Relaxed structures: MgZn3STe3

In MgZn3STe3, one Te atom in 12 (next to 2 Mg and 2 Zn) was replaced by P, Se or I. All runs used one cell of 32 atoms, in which the atoms and the lattice relaxed.

MgZn3STe3 (Pm), relaxed in r2SCAN:
{"group": "Pm", "cell": {"a": 7.339, "b": 4.244, "c": 7.409, "beta": 109.06}, "sites": [["Mg", "1b", 0.2653, 0.5, 0.2881], ["S", "1b", 0.3793, 0.5, 0.6402], ["Te", "1a", 0.3757, 0, 0.1151], ["Te", "1a", 0.8731, 0, 0.619], ["Te", "1b", 0.8702, 0.5, 0.1155], ["Zn", "1a", 0.2628, 0, 0.7389], ["Zn", "1a", 0.7483, 0, 0.2444], ["Zn", "1b", 0.7253, 0.5, 0.7388]]}

MgZn3STe3 (Pm), relaxed in CAM-B3LYP+SOC:
{"group": "Pm", "cell": {"a": 7.38, "b": 4.269, "c": 7.435, "beta": 109.26}, "sites": [["Mg", "1b", 0.2638, 0.5, 0.2849], ["S", "1b", 0.3788, 0.5, 0.6365], ["Te", "1a", 0.3761, 0, 0.1171], ["Te", "1a", 0.8735, 0, 0.6202], ["Te", "1b", 0.8704, 0.5, 0.1171], ["Zn", "1a", 0.2624, 0, 0.74], ["Zn", "1a", 0.7486, 0, 0.245], ["Zn", "1b", 0.7264, 0.5, 0.7392]]}

P substituting for Te (next to 2 Mg and 2 Zn) in MgZn3STe3 (Pm), 1 in 12, relaxed in r2SCAN:
32
Lattice="4.9958 0 6.9206 -2.388 8.4033 6.8427 -2.388 -8.4033 6.8427" pbc="T T T"
S 1.231 -2.078 4.277
S 1.231 2.078 4.277
Zn 0.207 0 5.053
Te 0.127 -4.201 7.731
Te 0.121 0 7.743
Te 0.127 4.201 7.731
Zn 2.585 0 8.611
Zn -1.102 -6.338 8.741
Zn -1.102 6.338 8.741
Zn -1.127 -2.114 8.761
Zn -1.127 2.114 8.761
S -1.259 -2.11 11.123
S -1.259 2.11 11.123
Te 2.662 -4.189 11.208
Te 2.667 0 11.196
Te 2.662 4.189 11.208
Mg 1.238 -6.484 11.807
Zn -2.526 0 11.843
Mg 1.238 6.484 11.807
Zn -2.183 -4.227 11.882
Mg 1.043 -2.091 11.941
Mg 1.043 2.091 11.941
Zn -2.183 4.227 11.882
Te 1.476 -6.308 14.596
Te -2.221 0 14.563
Te 1.476 6.308 14.596
Te 1.427 -2.065 14.685
Te 1.427 2.065 14.685
Zn 0.195 -4.218 15.464
Zn 0.195 4.218 15.464
Zn 0.161 0 15.751
P 0.278 0 18.03

P substituting for Te (next to 2 Mg and 2 Zn) in MgZn3STe3 (Pm), 1 in 12, relaxed in PBEsol:
32
Lattice="4.9868 0 6.868 -2.3657 8.3285 6.7778 -2.3657 -8.3285 6.7778" pbc="T T T"
S 1.211 -2.063 4.238
S 1.211 2.063 4.238
Zn 0.216 0 5.017
Te 0.151 -4.165 7.671
Te 0.147 0 7.682
Te 0.151 4.165 7.671
Zn 2.601 0 8.538
Zn -1.082 -6.283 8.657
Zn -1.105 -2.095 8.676
Zn -1.105 2.095 8.676
Zn -1.082 6.283 8.657
S -1.262 -2.084 11.02
S -1.262 2.084 11.02
Te 2.678 -4.148 11.125
Te 2.688 0 11.107
Te 2.678 4.148 11.125
Mg 1.237 -6.429 11.685
Zn -2.478 0 11.737
Mg 1.237 6.429 11.685
Zn -2.154 -4.19 11.783
Mg 1.038 -2.068 11.827
Mg 1.038 2.068 11.827
Zn -2.154 4.19 11.783
Te -2.171 0 14.432
Te 1.508 -6.249 14.461
Te 1.508 6.249 14.461
Te 1.456 -2.042 14.555
Te 1.456 2.042 14.555
Zn 0.23 -4.181 15.331
Zn 0.23 4.181 15.331
Zn 0.194 0 15.613
P 0.322 0 17.882

P substituting for Te (next to 2 Mg and 2 Zn) in MgZn3STe3 (Pm), 1 in 12, relaxed in HSE06:
32
Lattice="4.9978 0 6.9469 -2.4206 8.4115 6.8915 -2.4206 -8.4115 6.8915" pbc="T T T"
S 1.236 -2.079 4.302
S 1.236 2.079 4.302
Zn 0.194 0 5.081
Te 0.095 -4.207 7.772
Te 0.09 0 7.784
Te 0.095 4.207 7.772
Zn 2.557 -4.19 8.67
Zn 2.559 0 8.661
Zn 2.557 4.19 8.67
Zn -1.138 -6.346 8.802
Zn -1.163 -2.116 8.819
Zn -1.163 2.116 8.819
Zn -1.138 6.346 8.802
S -1.283 -2.113 11.195
S -1.283 2.113 11.195
Te 2.639 -4.199 11.265
Te 2.641 0 11.254
Te 2.639 4.199 11.265
Mg 1.214 -6.495 11.887
Zn -2.564 0 11.92
Mg 1.214 6.495 11.887
Zn -2.226 -4.231 11.958
Mg 1.023 -2.096 12.012
Mg 1.023 2.096 12.012
Zn -2.226 4.231 11.958
Te 1.432 -6.314 14.678
Te -2.283 0 14.656
Te 1.432 6.314 14.678
Te 1.384 -2.067 14.758
Te 1.384 2.067 14.758
Zn 0.105 0 15.843
P 0.221 0 18.135

Se substituting for Te (next to 2 Mg and 2 Zn) in MgZn3STe3 (Pm), 1 in 12, relaxed in r2SCAN:
32
Lattice="4.9434 0 6.9234 -2.4239 8.4531 6.8895 -2.4239 -8.4531 6.8895" pbc="T T T"
S 1.203 -2.093 4.295
S 1.203 2.093 4.295
Zn 0.16 0 5.081
Te 0.063 -4.22 7.777
Te 0.066 0 7.776
Te 0.063 4.22 7.777
Zn 2.528 0 8.65
Zn -1.171 -6.345 8.796
Zn -1.178 -2.11 8.796
Zn -1.178 2.11 8.796
Zn -1.171 6.345 8.796
Te 2.579 -4.218 11.222
S -1.32 -2.1 11.186
Te 2.585 0 11.227
S -1.32 2.1 11.186
Te 2.579 4.218 11.222
Mg 1.155 -6.454 11.908
Mg 1.155 6.454 11.908
Zn -2.275 -4.253 11.975
Mg 1.009 -2.103 11.996
Zn -2.393 0 11.951
Mg 1.009 2.103 11.996
Zn -2.275 4.253 11.975
Te 1.362 -6.355 14.665
Te 1.324 -2.097 14.738
Te -2.355 0 14.666
Te 1.324 2.097 14.738
Te 1.362 6.355 14.665
Zn 0.107 -4.253 15.526
Zn 0.107 4.253 15.526
Zn 0.09 0 15.657
Se 0.169 0 18.097

Se substituting for Te (next to 2 Mg and 2 Zn) in MgZn3STe3 (Pm), 1 in 12, relaxed in PBEsol:
32
Lattice="4.9274 0 6.8762 -2.4041 8.385 6.8341 -2.4041 -8.385 6.8341" pbc="T T T"
S 1.182 -2.078 4.262
S 1.182 2.078 4.262
Zn 0.168 0 5.049
Te 0.081 -4.187 7.721
Te 0.084 0 7.722
Te 0.081 4.187 7.721
Zn 2.533 0 8.59
Zn -1.154 -6.294 8.727
Zn -1.159 -2.094 8.726
Zn -1.159 2.094 8.726
Zn -1.154 6.294 8.727
Te 2.587 -4.179 11.144
S -1.325 -2.084 11.095
S -1.325 2.084 11.095
Te 2.587 4.179 11.144
Te 2.595 0 11.151
Mg 1.151 -6.401 11.805
Mg 1.151 6.401 11.805
Zn -2.249 -4.219 11.885
Mg 0.999 -2.084 11.897
Zn -2.365 0 11.863
Mg 0.999 2.084 11.897
Zn -2.249 4.219 11.885
Te 1.382 -6.304 14.551
Te 1.344 -2.079 14.625
Te -2.317 0 14.556
Te 1.344 2.079 14.625
Te 1.382 6.304 14.551
Zn 0.13 -4.219 15.409
Zn 0.13 4.219 15.409
Zn 0.114 0 15.541
Se 0.202 0 17.963

Se substituting for Te (next to 2 Mg and 2 Zn) in MgZn3STe3 (Pm), 1 in 12, relaxed in CAM-B3LYP+SOC:
32
Lattice="4.949 0 6.943 -2.4467 8.4995 6.9233 -2.4467 -8.4995 6.9233" pbc="T T T"
S 1.218 -2.104 4.311
S 1.218 2.104 4.311
Zn 0.142 0 5.105
Te 0.043 -4.242 7.809
Te 0.044 0 7.808
Te 0.043 4.242 7.809
Zn 2.518 0 8.679
Zn -1.193 -6.38 8.827
Zn -1.202 -2.121 8.828
Zn -1.202 2.121 8.828
Zn -1.193 6.38 8.827
S -1.318 -2.112 11.239
S -1.318 2.112 11.239
Te 2.556 -4.247 11.262
Te 2.56 0 11.267
Te 2.556 4.247 11.262
Mg 1.147 -6.486 11.969
Zn -2.316 -4.273 12.036
Mg 1.013 -2.117 12.05
Zn -2.426 0 12.014
Mg 1.013 2.117 12.05
Zn -2.316 4.273 12.036
Mg 1.147 6.486 11.969
Te 1.327 -6.39 14.724
Te -2.401 0 14.732
Te 1.327 6.39 14.724
Te 1.291 -2.109 14.792
Te 1.291 2.109 14.792
Zn 0.075 -4.274 15.591
Zn 0.075 4.274 15.591
Zn 0.058 0 15.716
Se 0.119 0 18.172

Se substituting for Te (next to 2 Mg and 2 Zn) in MgZn3STe3 (Pm), 1 in 12, relaxed in HSE06:
32
Lattice="4.9569 0 6.9464 -2.4384 8.4866 6.9181 -2.4384 -8.4866 6.9181" pbc="T T T"
S 1.213 -2.101 4.313
S 1.213 2.101 4.313
Zn 0.158 0 5.101
Te 0.053 -4.237 7.805
Te 0.055 0 7.804
Te 0.053 4.237 7.805
Zn 2.527 0 8.681
Zn -1.181 -6.371 8.831
Zn -1.189 -2.119 8.831
Zn -1.189 2.119 8.831
Zn -1.181 6.371 8.831
S -1.322 -2.109 11.234
S -1.322 2.109 11.234
Te 2.575 -4.235 11.265
Te 2.581 0 11.271
Te 2.575 4.235 11.265
Mg 1.154 -6.477 11.957
Zn -2.291 -4.269 12.023
Mg 1.011 -2.111 12.043
Zn -2.41 0 12
Mg 1.011 2.111 12.043
Zn -2.291 4.269 12.023
Mg 1.154 6.477 11.957
Te 1.352 -6.381 14.717
Te -2.379 0 14.722
Te 1.352 6.381 14.717
Te 1.314 -2.105 14.789
Te 1.314 2.105 14.789
Zn 0.092 -4.269 15.585
Zn 0.092 4.269 15.585
Zn 0.076 0 15.717
Se 0.148 0 18.169

I substituting for Te (next to 2 Mg and 2 Zn) in MgZn3STe3 (Pm), 1 in 12, relaxed in r2SCAN:
32
Lattice="4.9783 0 6.9607 -2.4667 8.5271 6.9451 -2.4667 -8.5271 6.9451" pbc="T T T"
S 1.127 -2.114 4.319
S 1.127 2.114 4.319
Zn 0.133 0 5.119
Te 0.015 -4.276 7.798
Te 0.015 0 7.833
Te 0.015 4.276 7.798
Te 3.751 -2.125 7.869
Te 3.751 2.125 7.869
Zn 2.475 -4.255 8.706
Zn 2.484 0 8.724
Zn 2.475 4.255 8.706
Zn -1.199 -2.154 8.84
Zn -1.199 2.154 8.84
Zn -1.238 -6.371 8.871
Zn -1.238 6.371 8.871
S -1.291 -2.237 11.218
S -1.291 2.237 11.218
Te 2.567 -4.276 11.299
Te 2.585 0 11.311
Te 2.567 4.276 11.299
Zn -2.325 -4.286 12.033
Zn -2.325 4.286 12.033
Mg 0.96 -6.343 12.08
Mg 1.019 -2.127 12.067
Mg 1.019 2.127 12.067
Mg 0.96 6.343 12.08
Zn -1.511 0 12.251
Te 1.299 -2.142 14.835
Te -2.512 0 14.806
Te 1.299 2.142 14.835
Zn -0.003 0 15.472
I 0.095 0 18.26

I substituting for Te (next to 2 Mg and 2 Zn) in MgZn3STe3 (Pm), 1 in 12, relaxed in PBEsol:
32
Lattice="4.9502 0 6.9129 -2.4357 8.4833 6.8852 -2.4357 -8.4833 6.8852" pbc="T T T"
S 1.109 -2.093 4.278
S 1.109 2.093 4.278
Zn 0.146 0 5.079
Te 0.036 -4.25 7.742
Te 0.036 4.25 7.742
Te 3.749 -2.106 7.814
Te 0.033 0 7.769
Te 3.749 2.106 7.814
Zn 2.482 -4.227 8.641
Zn 2.482 4.227 8.641
Zn 2.48 0 8.669
Zn -1.198 -6.339 8.793
Zn -1.163 -2.137 8.773
Zn -1.163 2.137 8.773
Zn -1.198 6.339 8.793
S -1.293 -2.218 11.134
S -1.293 2.218 11.134
Te 2.582 -4.255 11.218
Te 2.578 0 11.24
Te 2.582 4.255 11.218
Zn -2.267 -4.279 11.941
Zn -2.267 4.279 11.941
Mg 0.966 -6.31 11.977
Mg 1.015 -2.129 11.962
Mg 1.015 2.129 11.962
Mg 0.966 6.31 11.977
Zn -1.688 0 12.071
Te 1.327 -2.137 14.718
Te -2.443 0 14.686
Te 1.327 2.137 14.718
Zn 0.05 0 15.37
I 0.184 0 18.122

I substituting for Te (next to 2 Mg and 2 Zn) in MgZn3STe3 (Pm), 1 in 12, relaxed in HSE06:
32
Lattice="4.9938 0 6.9864 -2.4664 8.6036 6.965 -2.4664 -8.6036 6.965" pbc="T T T"
S 1.14 -2.122 4.328
S 1.14 2.122 4.328
Zn 0.136 0 5.118
Te 0.02 -4.306 7.833
Te 0.02 4.306 7.833
Te 3.768 -2.138 7.903
Te 0.017 0 7.851
Te 3.768 2.138 7.903
Zn 2.491 -4.291 8.739
Zn 2.491 4.291 8.739
Zn 2.489 0 8.761
Zn -1.213 -6.431 8.89
Zn -1.175 -2.161 8.886
Zn -1.175 2.161 8.886
Zn -1.213 6.431 8.89
Te 2.597 -4.336 11.344
S -1.262 -2.237 11.285
S -1.262 2.237 11.285
Te 2.597 4.336 11.344
Te 2.567 0 11.364
Mg 0.957 -6.381 12.136
Zn -2.285 -4.332 12.073
Mg 1.062 -2.183 12.106
Mg 1.062 2.183 12.106
Zn -2.285 4.332 12.073
Mg 0.957 6.381 12.136
Zn -1.778 0 12.16
Te -2.488 0 14.816
Te 1.322 -2.166 14.884
Te 1.322 2.166 14.884
Zn 0.027 0 15.508
I 0.083 0 18.311
